Relaxed structures: GeSc2SeTe3

Films of GeSc2SeTe3 with (010) faces were cut to different thicknesses. Each has the bulk's composition, and bare surfaces. Indices refer to the conventional cell of the ordered crystal (Imm2). The in-plane lattice was held at the bulk's, and all atoms relaxed.

The (010) surface of GeSc2SeTe3 (Imm2), 5.7 Å film, relaxed in LDA (GPAW):
14
Lattice="5.6469 0 0 0 11.1041 0 0 0 15.8688" pbc="T T F"
Te 0 5.471 6.163
Se 2.823 2.645 6.409
Te 2.823 8.447 6.372
Ge 2.823 5.63 6.571
Te 0 11.024 6.584
Sc 0 2.723 6.808
Sc 2.823 0.149 6.949
Sc 0 5.701 8.92
Sc 2.823 8.275 9.061
Ge 0 0.078 9.298
Te 2.823 5.472 9.285
Te 0 2.895 9.496
Se 0 8.197 9.46
Te 2.823 11.023 9.706

The (010) surface of GeSc2SeTe3 (Imm2), 8.6 Å film, relaxed in LDA (GPAW):
21
Lattice="5.6469 0 0 0 11.1041 0 0 0 18.7376" pbc="T T F"
Se 2.823 2.703 6.307
Te 0 5.477 6.426
Te 0 11.036 6.36
Sc 2.823 0.186 6.61
Te 2.823 8.486 6.555
Sc 0 2.715 6.668
Ge 2.823 5.83 6.662
Te 2.823 0.09 9.369
Te 0 2.691 9.369
Te 2.823 5.378 9.369
Sc 0 5.601 9.369
Se 0 8.163 9.369
Sc 2.823 8.273 9.369
Ge 0 10.751 9.369
Sc 2.823 0.186 12.128
Sc 0 2.715 12.069
Ge 2.823 5.83 12.075
Te 2.823 8.486 12.182
Te 0 5.477 12.311
Se 2.823 2.703 12.43
Te 0 11.036 12.377
